Relaxed structures: TaMo3N4

Films of TaMo3N4 with (010) faces were cut to different thicknesses. Each has the bulk's composition, and bare surfaces. Indices refer to the conventional cell of the ordered crystal (C2/m). On the hexagonal axes of the simpler crystal in which Ta and Mo aren't told apart, (010) is of the type {11-20}. The in-plane lattice was held at the bulk's, and all atoms relaxed.

The (010) surface of TaMo3N4 (C2/m), 4.3 Å film, relaxed in PBEsol:
24
Lattice="11.3607 0.0002 0 -0.0047 4.9159 0 0 0 15.8632" pbc="T T F"
N 1.42 0.914 6.579
N 7.126 0.956 6.6
Ta -0.002 2.458 6.605
N 4.23 3.96 6.6
N 9.936 4.002 6.579
Mo 2.875 2.425 6.692
Mo 5.678 2.458 6.679
Mo 8.481 2.491 6.692
Mo 0 0 7.932
Ta 5.68 0 7.932
Mo 8.534 0.007 7.932
N 4.248 1.555 7.932
N 9.97 1.622 7.932
N 1.386 3.294 7.932
N 7.108 3.361 7.932
Mo 2.822 4.909 7.932
Mo 2.875 2.425 9.171
Mo 5.678 2.458 9.184
Mo 8.481 2.491 9.171
N 1.42 0.914 9.284
N 7.126 0.956 9.263
Ta -0.002 2.458 9.259
N 4.23 3.96 9.263
N 9.936 4.002 9.284

The (010) surface of TaMo3N4 (C2/m), 5.7 Å film, relaxed in PBEsol:
32
Lattice="11.3607 0.0002 0 -0.0047 4.9159 0 0 0 17.2948" pbc="T T F"
N 1.41 0.91 6.608
N 7.134 0.951 6.622
N 4.222 3.965 6.622
N 9.946 4.006 6.608
Ta -0.002 2.458 6.65
Mo 5.678 2.458 6.73
Mo 2.857 2.463 6.821
Mo 8.499 2.453 6.821
Mo 2.82 0.014 7.829
Ta 5.68 0 7.786
Mo 8.536 4.903 7.829
N 4.259 1.568 7.919
N 10.019 1.609 7.881
N 1.337 3.307 7.881
N 7.097 3.348 7.919
Mo 0 0 7.961
Mo 5.678 2.458 9.334
N 7.02 0.849 9.414
N 1.419 0.89 9.376
N 9.937 4.026 9.376
N 4.336 4.067 9.414
Mo 2.858 2.444 9.466
Ta -0.002 2.458 9.509
Mo 8.498 2.472 9.466
Mo 8.54 0.005 10.473
Mo 2.816 4.911 10.473
Mo 0 0 10.564
Ta 5.68 0 10.644
N 4.268 1.548 10.687
N 9.905 1.507 10.673
N 1.451 3.409 10.673
N 7.088 3.368 10.687

The (010) surface of TaMo3N4 (C2/m), 7.2 Å film, relaxed in PBEsol:
40
Lattice="11.3607 0.0002 0 -0.0047 4.9159 0 0 0 18.7264" pbc="T T F"
N 1.418 0.905 6.588
N 7.138 0.965 6.627
Ta -0.002 2.458 6.606
N 4.218 3.951 6.627
N 9.938 4.012 6.588
Mo 2.859 2.386 6.714
Mo 5.678 2.458 6.669
Mo 8.497 2.53 6.714
Ta 5.68 0 7.806
Mo 0 0 7.858
Mo 2.84 0.018 7.863
N 4.271 1.608 7.94
N 9.943 1.643 7.897
N 1.413 3.273 7.897
N 7.085 3.308 7.94
Mo 8.516 4.898 7.863
N 1.407 0.795 9.363
N 7.095 0.8 9.363
Mo 2.852 2.425 9.363
Ta -0.002 2.458 9.363
Mo 5.678 2.458 9.363
Mo 8.504 2.491 9.363
N 4.261 4.116 9.363
N 9.949 4.121 9.363
N 4.271 1.608 10.787
N 9.943 1.643 10.83
N 1.413 3.273 10.83
N 7.085 3.308 10.787
Mo 0 0 10.868
Mo 2.84 0.018 10.863
Ta 5.68 0 10.92
Mo 8.516 4.898 10.863
Mo 2.859 2.386 12.013
Mo 8.497 2.53 12.013
N 1.418 0.905 12.139
N 7.138 0.965 12.099
Ta -0.002 2.458 12.12
Mo 5.678 2.458 12.058
N 4.218 3.951 12.099
N 9.938 4.012 12.139
